Relaxed structures: Pt3Cd3Ge2

In Pt3Cd3Ge2, every Ge atom was replaced by Al, Zn, Ga or In. Each began in the structure of Pt3Cd3Ge2, and the atoms and the lattice relaxed within its symmetry.

Pt3Cd3Ge2 (Pmm2), unstable to distortion according to a learned potential, relaxed in PBEsol (VASP):
{"group": "Pmm2", "cell": {"a": 3.967, "b": 6.871, "c": 5.299}, "sites": [["Cd", "1b", 0, 0.5, 0.2454], ["Cd", "2g", 0, 0.2502, 0.8362], ["Ge", "1a", 0, 0, 0.3647], ["Ge", "1d", 0.5, 0.5, 0.5864], ["Pt", "1c", 0.5, 0, 0.6904], ["Pt", "2h", 0.5, 0.2074, 0.2203]]}

Pt3Cd3Ga2 (Pmm2), unstable to distortion according to a learned potential, relaxed in PBEsol (VASP):
{"group": "Pmm2", "cell": {"a": 4.323, "b": 5.784, "c": 5.39}, "sites": [["Cd", "1b", 0, 0.5, 0.3217], ["Cd", "2g", 0, 0.2491, 0.8451], ["Ga", "1a", 0, 0, 0.3434], ["Ga", "1d", 0.5, 0.5, 0.6282], ["Pt", "1c", 0.5, 0, 0.6507], ["Pt", "2h", 0.5, 0.2351, 0.1829]]}

Pt3Cd3In2 (Pmm2), held on the lattice of Pt3Cd3Ge2, relaxed in PBEsol (VASP):
{"group": "Pmm2", "cell": {"a": 3.989, "b": 6.854, "c": 5.269}, "sites": [["Cd", "1b", 0, 0.5, 0.3302], ["Cd", "2g", 0, 0.2228, 0.8208], ["In", "1a", 0, 0, 0.3002], ["In", "1d", 0.5, 0.5, 0.7395], ["Pt", "1c", 0.5, 0, 0.6344], ["Pt", "2h", 0.5, 0.2525, 0.177]]}
